Relaxed structures: ScHfIrCo

One point defect at a time was put into ScHfIrCo: Co-on-Sc antisite; Ir-on-Hf antisite; He interstitial. The perfect cell has 32 atoms. Its lattice was held, and the atoms relaxed.

ScHfIrCo (F-43m), spin-polarized, relaxed in r2SCAN:
{"group": "F-43m", "cell": {"a": 6.417}, "sites": [["Co", "4d", 0.25, 0.25, 0.75], ["Hf", "4b", 0, 0, 0.5], ["Ir", "4c", 0.25, 0.25, 0.25], ["Sc", "4a", 0, 0, 0]]}

A neutral Co-on-Sc antisite in ScHfIrCo (F-43m), 32-atom cell, spin-polarized, relaxed in r2SCAN:
{"group": "F-43m", "cell": {"a": 12.833}, "sites": [["Co", "4a", 0, 0, 0], ["Co", "16e", 0.1231, 0.1231, 0.1231], ["Co", "16e", 0.124, 0.124, 0.624], ["Hf", "4c", 0.25, 0.25, 0.25], ["Hf", "4d", 0.25, 0.25, 0.75], ["Hf", "24f", 0, 0, 0.2442], ["Ir", "16e", 0.1251, 0.1251, 0.3749], ["Ir", "16e", 0.1257, 0.1257, 0.8743], ["Sc", "4b", 0, 0, 0.5], ["Sc", "24g", 0.0005, 0.25, 0.75]]}

A neutral Co-on-Sc antisite in ScHfIrCo (F-43m), 32-atom cell, spin-polarized, relaxed in PBEsol:
{"group": "F-43m", "cell": {"a": 12.683}, "sites": [["Co", "4a", 0, 0, 0], ["Co", "16e", 0.1237, 0.1237, 0.6237], ["Co", "16e", 0.1238, 0.1238, 0.1238], ["Hf", "4c", 0.25, 0.25, 0.25], ["Hf", "4d", 0.25, 0.25, 0.75], ["Hf", "24f", 0, 0, 0.243], ["Ir", "16e", 0.125, 0.125, 0.375], ["Ir", "16e", 0.1259, 0.1259, 0.8741], ["Sc", "4b", 0, 0, 0.5], ["Sc", "24g", 0.0006, 0.25, 0.75]]}

A neutral Ir-on-Hf antisite in ScHfIrCo (F-43m), 32-atom cell, spin-polarized, relaxed in r2SCAN:
{"group": "F-43m", "cell": {"a": 12.833}, "sites": [["Co", "16e", 0.1265, 0.1265, 0.1265], ["Co", "16e", 0.1273, 0.1273, 0.6273], ["Hf", "4c", 0.25, 0.25, 0.25], ["Hf", "24f", 0, 0, 0.2489], ["Ir", "4d", 0.25, 0.25, 0.75], ["Ir", "16e", 0.123, 0.123, 0.877], ["Ir", "16e", 0.125, 0.125, 0.375], ["Sc", "4a", 0, 0, 0], ["Sc", "4b", 0, 0, 0.5], ["Sc", "24g", 0.0081, 0.25, 0.75]]}

A neutral Ir-on-Hf antisite in ScHfIrCo (F-43m), 32-atom cell, spin-polarized, relaxed in PBEsol:
{"group": "F-43m", "cell": {"a": 12.683}, "sites": [["Co", "16e", 0.1239, 0.1239, 0.6239], ["Co", "16e", 0.1269, 0.1269, 0.1269], ["Hf", "4c", 0.25, 0.25, 0.25], ["Hf", "24f", 0, 0, 0.2495], ["Ir", "4d", 0.25, 0.25, 0.75], ["Ir", "16e", 0.1219, 0.1219, 0.8781], ["Ir", "16e", 0.1252, 0.1252, 0.3748], ["Sc", "4a", 0, 0, 0], ["Sc", "4b", 0, 0, 0.5], ["Sc", "24g", 0.0115, 0.25, 0.75]]}

A neutral He interstitial in ScHfIrCo (F-43m), 32-atom cell, spin-polarized, relaxed in r2SCAN:
33
Lattice="0 6.4167 6.4167 6.4167 0 6.4167 6.4167 6.4167 0" pbc="T T T"
Ir 1.645 1.613 1.618
Ir 5.048 4.799 1.62
Sc 3.263 6.424 3.245
Hf 6.481 6.409 3.23
Sc 6.423 9.588 3.245
Hf 3.275 3.158 3.26
Ir 4.818 1.59 4.827
Ir 1.645 4.799 4.803
Co 4.848 4.801 4.805
Ir 8.061 4.797 4.85
Ir 4.828 8.006 4.827
Co 8.085 8.007 4.827
Sc 3.237 3.205 6.443
Hf 6.419 3.173 6.411
Sc 0.067 6.405 6.429
Hf 3.238 6.396 6.437
Sc 6.423 6.424 6.409
Hf 9.692 6.439 6.395
Sc 3.263 9.587 6.408
Hf 6.48 9.605 6.425
Ir 4.803 4.797 8.035
Co 7.573 4.799 8.036
He 9.101 4.79 8.027
Co 4.846 8.028 8.034
Ir 8.062 7.983 8.036
Co 11.264 7.985 8.039
Co 8.101 11.215 8.036
Sc 3.237 6.391 9.628
Sc 6.483 9.608 9.642
Hf 9.655 9.617 9.633
Hf 6.419 6.423 9.661
Co 8.066 8.006 11.243
Co 11.262 11.213 11.265

A neutral He interstitial in ScHfIrCo (F-43m), 32-atom cell, spin-polarized, relaxed in PBEsol:
33
Lattice="0 6.3417 6.3417 6.3417 0 6.3417 6.3417 6.3417 0" pbc="T T T"
Ir 1.652 1.576 1.598
Ir 4.955 4.742 1.6
Hf 3.245 3.134 3.207
Sc 3.234 6.339 3.197
Hf 6.417 6.332 3.19
Sc 6.363 9.482 3.201
Co 4.81 4.74 4.737
Ir 4.765 1.571 4.771
Ir 1.652 4.743 4.765
Ir 7.994 4.74 4.776
Ir 4.776 7.913 4.771
Co 8.002 7.912 4.77
Hf 6.359 3.138 6.337
Sc 6.363 6.343 6.34
Hf 9.587 6.349 6.334
Sc 3.234 9.486 6.344
Sc 3.209 3.166 6.365
Sc 0.076 6.329 6.354
Hf 3.206 6.32 6.363
Hf 6.418 9.493 6.35
Ir 4.709 4.742 7.941
Co 7.323 4.742 7.941
He 8.859 4.742 7.942
Co 4.811 7.946 7.943
Ir 7.994 7.908 7.943
Co 11.152 7.879 7.94
Co 7.983 11.083 7.941
Sc 3.209 6.318 9.517
Hf 6.359 6.346 9.546
Sc 6.417 9.496 9.529
Hf 9.548 9.505 9.52
Co 7.983 7.913 11.112
Co 11.152 11.085 11.145
